Relaxed structures: RuCoCuAl

Shear strain was applied to RuCoCuAl between [001] and [110]. The strain is the decrease of the right angle between them, in hundredths of a radian. Only the atoms relaxed in the strained cells.

RuCoCuAl (P4mm), spin-polarized, unstable to distortion according to a learned potential, relaxed in PBEsol (our DFT code):
{"group": "P4mm", "cell": {"a": 2.914, "c": 5.678}, "sites": [["Al", "1a", 0, 0, 0.236], ["Co", "1b", 0.5, 0.5, 0.9968], ["Cu", "1a", 0, 0, 0.7651], ["Ru", "1b", 0.5, 0.5, 0.5021]]}

RuCoCuAl (P4mm), spin-polarized, unstable to distortion according to a learned potential, relaxed in r2SCAN (VASP):
{"group": "P4mm", "cell": {"a": 2.915, "c": 5.775}, "sites": [["Al", "1a", 0, 0, 0.2346], ["Co", "1b", 0.5, 0.5, 0.9976], ["Cu", "1a", 0, 0, 0.7666], ["Ru", "1b", 0.5, 0.5, 0.5013]]}

RuCoCuAl (P4mm), +2.25% shear strain between [001] and [110], spin-polarized, relaxed in PBEsol (our DFT code):
{"group": "Cm", "cell": {"a": 4.121, "b": 4.121, "c": 5.678, "beta": 91.29}, "sites": [["Al", "2a", 0.4993, 0.5, 0.236], ["Co", "2a", 0.0001, 0.5, 0.9968], ["Cu", "2a", 0.0007, 0, 0.7651], ["Ru", "2a", 0.5, 0, 0.5021]]}

RuCoCuAl (P4mm), +2.25% shear strain between [001] and [110], spin-polarized, relaxed in r2SCAN (VASP):
{"group": "Cm", "cell": {"a": 4.122, "b": 4.122, "c": 5.776, "beta": 91.29}, "sites": [["Al", "2a", 0.4999, 0.5, 0.2345], ["Co", "2a", 0.4997, 0, 0.9976], ["Cu", "2a", 0.0004, 0, 0.7666], ["Ru", "2a", 0.4999, 0, 0.5012]]}

RuCoCuAl (P4mm), +4.5% shear strain between [001] and [110], spin-polarized, relaxed in PBEsol (our DFT code):
{"group": "Cm", "cell": {"a": 4.122, "b": 4.121, "c": 5.679, "beta": 92.58}, "sites": [["Al", "2a", 0.0013, 0, 0.7641], ["Co", "2a", 0.4999, 0, 0.0032], ["Cu", "2a", 0.4987, 0.5, 0.2348], ["Ru", "2a", 0.0001, 0.5, 0.498]]}

RuCoCuAl (P4mm), +4.5% shear strain between [001] and [110], spin-polarized, relaxed in r2SCAN (VASP):
{"group": "Cm", "cell": {"a": 4.123, "b": 4.122, "c": 5.777, "beta": 92.58}, "sites": [["Al", "2a", 0.0001, 0, 0.7656], ["Co", "2a", 0.0006, 0.5, 0.0023], ["Cu", "2a", 0.4992, 0.5, 0.2333], ["Ru", "2a", 0.0001, 0.5, 0.4988]]}

RuCoCuAl (P4mm), +6.75% shear strain between [001] and [110], spin-polarized, relaxed in PBEsol (our DFT code):
{"group": "Cm", "cell": {"a": 4.123, "b": 4.121, "c": 5.681, "beta": 93.87}, "sites": [["Al", "2a", 0.002, 0, 0.7641], ["Co", "2a", 0.4998, 0, 0.0032], ["Cu", "2a", 0.4981, 0.5, 0.2347], ["Ru", "2a", 0.0001, 0.5, 0.498]]}

RuCoCuAl (P4mm), +6.75% shear strain between [001] and [110], spin-polarized, relaxed in r2SCAN (VASP):
{"group": "Cm", "cell": {"a": 4.125, "b": 4.122, "c": 5.779, "beta": 93.87}, "sites": [["Al", "2a", 0.0001, 0, 0.7659], ["Co", "2a", 0.0009, 0.5, 0.0021], ["Cu", "2a", 0.4988, 0.5, 0.2332], ["Ru", "2a", 0.0002, 0.5, 0.4988]]}
